Relaxed structures: In3Ga3N5As

In In3Ga3N5As, one N atom in 15 (site 4 of 5) was replaced by C, O or S. All runs used one cell of 36 atoms, in which the atoms and the lattice relaxed.

In3Ga3N5As (Cm), relaxed in r2SCAN+D4:
{"group": "Cm", "cell": {"a": 13.062, "b": 3.436, "c": 8.367, "beta": 106.94}, "sites": [["As", "2a", 0.3867, 0, 0.9304], ["Ga", "2a", 0.1214, 0.5, 0.7213], ["Ga", "2a", 0.2601, 0, 0.0769], ["Ga", "2a", 0.4483, 0.5, 0.3817], ["In", "2a", 0.0645, 0.5, 0.1297], ["In", "2a", 0.2201, 0, 0.4492], ["In", "2a", 0.3982, 0.5, 0.7245], ["N", "2a", 0.0344, 0, 0.6339], ["N", "2a", 0.0642, 0, 0.2798], ["N", "2a", 0.1809, 0.5, 0.9906], ["N", "2a", 0.2288, 0.5, 0.599], ["N", "2a", 0.3524, 0, 0.3229]]}

C substituting for N (site 4 of 5) in In3Ga3N5As (Cm), 1 in 15, relaxed in r2SCAN:
36
Lattice="-6.5788 -5.1071 0.1054 6.5788 -5.1071 -0.1054 -2.3015 0 8.1092" pbc="T T T"
Ga 3.237 -6.809 0.603
Ga 3.242 -3.407 0.581
Ga -3.337 -5.105 0.687
In 0.564 -8.5 1.041
In 0.564 -5.119 1.041
In 0.56 -1.702 1.035
N 0.162 -6.809 2.268
N 0.231 -3.412 2.262
N -6.348 -5.1 2.368
N -2.694 -8.49 2.648
N -2.694 -5.129 2.648
C -2.693 -1.702 2.66
Ga 5.018 -5.134 2.972
Ga -1.589 -6.809 3.105
Ga -1.561 -3.378 3.077
In 1.859 -6.809 3.564
In 1.864 -3.407 3.602
In -4.714 -5.104 3.707
N 1.613 -5.112 4.834
N -4.925 -6.809 4.95
N -4.965 -3.399 4.94
N -1.037 -6.809 5.145
N -0.988 -3.412 5.141
N -7.566 -5.1 5.246
In 3.579 -5.144 5.693
Ga -0.07 -8.515 5.837
Ga -0.07 -5.104 5.837
In -3 -3.368 5.798
Ga -0.055 -1.702 5.822
In -3.014 -6.809 5.937
As -3.624 -8.596 7.586
As -3.624 -5.023 7.586
As -3.629 -1.702 7.574
N 0.093 -5.105 7.978
N -6.464 -6.809 8.101
N -6.486 -3.407 8.083

C substituting for N (site 4 of 5) in In3Ga3N5As (Cm), 1 in 15, relaxed in PBEsol:
36
Lattice="-6.5769 -5.0741 0.1138 6.5769 -5.0741 -0.1138 -2.3114 0 8.1015" pbc="T T T"
Ga 3.21 -6.766 0.612
Ga 3.229 -3.388 0.595
Ga -3.348 -5.068 0.709
In 0.546 -8.448 1.026
In 0.546 -5.083 1.026
In 0.564 -1.691 1.02
N 0.14 -6.766 2.254
N 0.238 -3.386 2.261
N -6.339 -5.071 2.375
N -2.695 -8.44 2.654
N -2.695 -5.092 2.654
C -2.695 -1.691 2.663
Ga 5.021 -5.1 2.954
Ga -1.603 -6.766 3.117
Ga -1.556 -3.357 3.068
In 1.844 -6.766 3.532
In 1.87 -3.379 3.6
In -4.707 -5.078 3.714
N 1.608 -5.088 4.823
N -4.969 -3.368 4.937
N -4.905 -6.766 4.975
N -0.973 -3.387 5.128
N -1.05 -6.766 5.151
N -7.55 -5.07 5.242
In 3.59 -5.138 5.63
In -2.987 -3.319 5.743
Ga -0.076 -8.454 5.837
Ga -0.076 -5.077 5.837
Ga -0.042 -1.691 5.826
In -3.011 -6.766 5.994
As -3.657 -8.622 7.574
As -3.657 -4.909 7.574
As -3.657 -1.691 7.573
N 0.07 -5.076 7.969
N -6.464 -6.766 8.094
N -6.507 -3.381 8.082

C substituting for N (site 4 of 5) in In3Ga3N5As (Cm), 1 in 15, relaxed in r2SCAN+D4:
36
Lattice="-6.5621 -5.0895 0.1084 6.5621 -5.0895 -0.1084 -2.2999 0 8.0772" pbc="T T T"
Ga 3.225 -6.786 0.599
Ga 3.232 -3.396 0.579
Ga -3.33 -5.087 0.688
In 0.559 -8.471 1.032
In 0.559 -5.101 1.032
In 0.557 -1.697 1.026
N 0.155 -6.786 2.256
N 0.229 -3.4 2.252
N -6.333 -5.082 2.361
N -2.688 -8.461 2.641
N -2.688 -5.111 2.641
C -2.687 -1.697 2.654
Ga 5.007 -5.115 2.958
Ga -1.588 -6.786 3.096
Ga -1.555 -3.368 3.066
In 1.848 -6.786 3.546
In 1.86 -3.395 3.587
In -4.702 -5.087 3.695
N 1.606 -5.096 4.815
N -4.912 -6.786 4.936
N -4.956 -3.387 4.923
N -1.035 -6.786 5.127
N -0.982 -3.4 5.121
N -7.544 -5.083 5.229
In 3.572 -5.13 5.66
Ga -0.071 -8.485 5.817
Ga -0.071 -5.087 5.817
In -2.99 -3.353 5.768
Ga -0.053 -1.697 5.802
In -3.005 -6.786 5.922
As -3.629 -1.697 7.544
As -3.625 -8.576 7.554
As -3.625 -4.996 7.554
N 0.086 -5.087 7.943
N -6.452 -6.786 8.069
N -6.476 -3.395 8.051

O substituting for N (site 4 of 5) in In3Ga3N5As (Cm), 1 in 15, relaxed in r2SCAN:
36
Lattice="-6.6847 -5.0532 -0.0489 6.6847 -5.0532 0.0489 -2.1505 0 8.0334" pbc="T T T"
Ga -3.396 -5.007 0.543
Ga 2.957 -6.738 0.619
Ga 3.289 -3.415 0.592
In 0.531 -8.421 0.996
In 0.531 -5.054 0.996
In 0.603 -1.684 1.025
N 0.066 -6.738 2.196
N -6.312 -5.045 2.242
N 0.372 -3.377 2.291
N -2.656 -8.486 2.581
N -2.656 -4.99 2.581
Ga -1.617 -6.738 3.048
Ga 5.36 -5.026 3.247
Ga -1.325 -3.397 3.199
In 1.988 -6.738 3.268
O -2.199 -1.684 3.3
In -4.655 -5.03 3.586
In 2.03 -3.392 3.635
N -4.908 -3.25 4.709
N -4.869 -6.738 4.839
N 1.777 -5.172 4.758
N -0.995 -6.738 5.083
N -7.556 -5.024 5.121
N -0.872 -3.399 5.17
In -2.976 -3.194 5.64
In 3.708 -5.228 5.689
Ga 0.041 -8.385 5.763
Ga 0.041 -5.091 5.763
Ga 0.091 -1.684 5.82
In -2.977 -6.738 5.902
As -3.505 -8.644 7.466
As -3.505 -4.832 7.466
As -3.617 -1.684 7.685
N 0.188 -5.009 7.81
N -6.497 -3.413 7.761
N -6.364 -6.738 7.924

O substituting for N (site 4 of 5) in In3Ga3N5As (Cm), 1 in 15, relaxed in PBEsol:
36
Lattice="-6.6916 -5.0141 -0.0358 6.6916 -5.0141 0.0358 -2.1684 0 8.0251" pbc="T T T"
Ga 2.947 -6.685 0.635
Ga -3.406 -4.968 0.578
Ga 3.286 -3.389 0.614
In 0.525 -8.356 0.982
In 0.525 -5.015 0.982
In 0.611 -1.671 0.998
N 0.034 -6.685 2.185
N -6.306 -5.013 2.247
N 0.386 -3.344 2.283
N -2.665 -8.423 2.583
N -2.665 -4.948 2.583
Ga -1.643 -6.685 3.063
Ga 5.371 -4.979 3.211
Ga -1.32 -3.378 3.175
In 1.947 -6.685 3.253
O -2.218 -1.671 3.281
In -4.658 -5.004 3.597
In 2.033 -3.353 3.633
N 1.761 -5.134 4.747
N -4.931 -3.222 4.711
N -4.857 -6.685 4.881
N -1.025 -6.685 5.094
N -7.556 -4.988 5.116
N -0.864 -3.369 5.152
In 3.723 -5.202 5.601
In -2.968 -3.155 5.565
Ga 0.027 -8.316 5.761
Ga 0.027 -5.054 5.761
Ga 0.094 -1.671 5.82
In -2.991 -6.685 5.982
As -3.542 -8.688 7.476
As -3.542 -4.683 7.476
As -3.644 -1.671 7.662
N 0.169 -4.973 7.804
N -6.522 -3.384 7.768
N -6.371 -6.685 7.92

O substituting for N (site 4 of 5) in In3Ga3N5As (Cm), 1 in 15, relaxed in r2SCAN+D4:
36
Lattice="-6.6683 -5.0326 -0.045 6.6683 -5.0326 0.045 -2.1497 0 8.0028" pbc="T T T"
Ga -3.389 -4.986 0.549
Ga 2.948 -6.71 0.622
Ga 3.28 -3.402 0.594
In 0.528 -8.386 0.988
In 0.528 -5.034 0.988
In 0.603 -1.678 1.015
N 0.059 -6.71 2.185
N -6.297 -5.025 2.235
N 0.371 -3.362 2.28
N -2.652 -8.453 2.573
N -2.652 -4.967 2.573
Ga -1.619 -6.71 3.04
In 1.978 -6.71 3.25
Ga 5.345 -5.002 3.227
Ga -1.323 -3.386 3.182
O -2.199 -1.678 3.29
In -4.646 -5.012 3.576
In 2.022 -3.376 3.621
N 1.769 -5.153 4.739
N -4.899 -3.234 4.694
N -4.856 -6.71 4.83
N -0.995 -6.71 5.064
N -7.536 -5.004 5.105
N -0.868 -3.383 5.15
In -2.967 -3.177 5.61
Ga 0.04 -8.349 5.741
In 3.702 -5.211 5.655
Ga 0.04 -5.071 5.741
Ga 0.091 -1.678 5.803
In -2.969 -6.71 5.891
As -3.507 -8.622 7.438
As -3.507 -4.798 7.438
N -6.485 -3.399 7.734
As -3.617 -1.678 7.656
N 0.183 -4.989 7.779
N -6.35 -6.71 7.893

S substituting for N (site 4 of 5) in In3Ga3N5As (Cm), 1 in 15, relaxed in r2SCAN:
36
Lattice="-6.5956 -5.3085 0.0653 6.5956 -5.3085 -0.0653 -2.2581 0 8.0878" pbc="T T T"
Ga 3.187 -7.078 0.212
Ga 3.293 -3.512 0.543
Ga -3.303 -5.335 0.609
In 0.574 -8.833 1.01
In 0.574 -5.323 1.01
In 0.586 -1.769 1.147
N 0.155 -7.078 2.192
N -6.292 -5.245 2.333
N 0.303 -3.603 2.267
N -2.64 -8.808 2.632
N -2.64 -5.348 2.632
S -2.73 -1.769 2.661
Ga -1.6 -7.078 3.061
Ga 5.217 -5.02 3.125
Ga -1.379 -3.827 3.19
In 1.944 -3.549 3.636
In -4.652 -5.299 3.701
In 1.489 -7.078 3.802
N -4.936 -7.078 4.847
N 1.622 -5.272 4.853
N -4.974 -3.575 4.918
N -0.96 -7.078 5.101
N -0.999 -3.572 5.146
N -7.594 -5.275 5.211
In 3.566 -5.336 5.827
Ga -0.028 -1.769 5.802
Ga -0.08 -8.902 5.853
In -2.994 -7.078 5.887
Ga -0.08 -5.254 5.853
In -3.03 -3.512 5.892
As -3.552 -8.856 7.51
As -3.552 -5.3 7.51
As -3.484 -1.769 7.575
N 0.134 -5.293 7.908
N -6.461 -3.554 7.973
N -6.45 -7.078 8.07

S substituting for N (site 4 of 5) in In3Ga3N5As (Cm), 1 in 15, relaxed in PBEsol:
36
Lattice="-6.613 -5.2354 0.0639 6.613 -5.2354 -0.0639 -2.2621 0 8.1136" pbc="T T T"
Ga 3.179 -6.981 0.224
Ga -3.335 -5.257 0.624
Ga 3.278 -3.468 0.56
In 0.579 -8.718 1.009
In 0.579 -5.243 1.009
In 0.609 -1.745 1.155
N 0.158 -6.981 2.201
N 0.307 -3.553 2.288
N -6.307 -5.173 2.352
N -2.649 -8.692 2.633
N -2.649 -5.269 2.633
S -2.74 -1.745 2.66
Ga -1.607 -6.981 3.063
Ga 5.228 -4.955 3.137
Ga -1.385 -3.77 3.201
In 1.961 -3.499 3.638
In -4.652 -5.227 3.702
In 1.507 -6.981 3.794
N -4.942 -6.981 4.879
N 1.638 -5.2 4.885
N -4.975 -3.526 4.949
N -0.952 -6.981 5.119
N -7.614 -5.209 5.224
N -1.001 -3.517 5.16
In 3.585 -5.265 5.826
Ga -0.029 -1.745 5.827
Ga -0.082 -8.771 5.869
In -2.99 -6.981 5.869
Ga -0.082 -5.19 5.869
In -3.028 -3.46 5.89
As -3.57 -8.727 7.55
As -3.57 -5.234 7.55
As -3.494 -1.745 7.63
N 0.13 -5.212 7.93
N -6.483 -3.513 7.994
N -6.472 -6.981 8.079

S substituting for N (site 4 of 5) in In3Ga3N5As (Cm), 1 in 15, relaxed in r2SCAN+D4:
36
Lattice="-6.5775 -5.2887 0.0693 6.5775 -5.2887 -0.0693 -2.2571 0 8.0586" pbc="T T T"
Ga 3.175 -7.052 0.215
Ga 3.279 -3.501 0.542
Ga -3.298 -5.313 0.611
In 0.57 -8.801 1.003
In 0.57 -5.302 1.003
In 0.586 -1.763 1.143
N 0.151 -7.052 2.179
N -6.278 -5.225 2.328
N 0.3 -3.589 2.258
N -2.635 -8.776 2.623
N -2.635 -5.327 2.623
S -2.724 -1.763 2.656
Ga -1.599 -7.052 3.048
Ga 5.2 -5.003 3.11
Ga -1.378 -3.812 3.179
In 1.939 -3.535 3.62
In -4.639 -5.279 3.689
In 1.483 -7.052 3.784
N -4.926 -7.052 4.832
N 1.615 -5.253 4.834
N -4.962 -3.562 4.903
N -0.955 -7.052 5.083
N -0.995 -3.556 5.129
N -7.573 -5.258 5.198
Ga -0.082 -8.868 5.832
In 3.556 -5.318 5.801
Ga -0.082 -5.235 5.832
Ga -0.03 -1.763 5.784
In -2.985 -7.052 5.862
In -3.021 -3.497 5.87
As -3.554 -8.821 7.481
As -3.554 -5.282 7.481
As -3.483 -1.763 7.552
N 0.129 -5.272 7.881
N -6.449 -3.543 7.95
N -6.439 -7.052 8.04
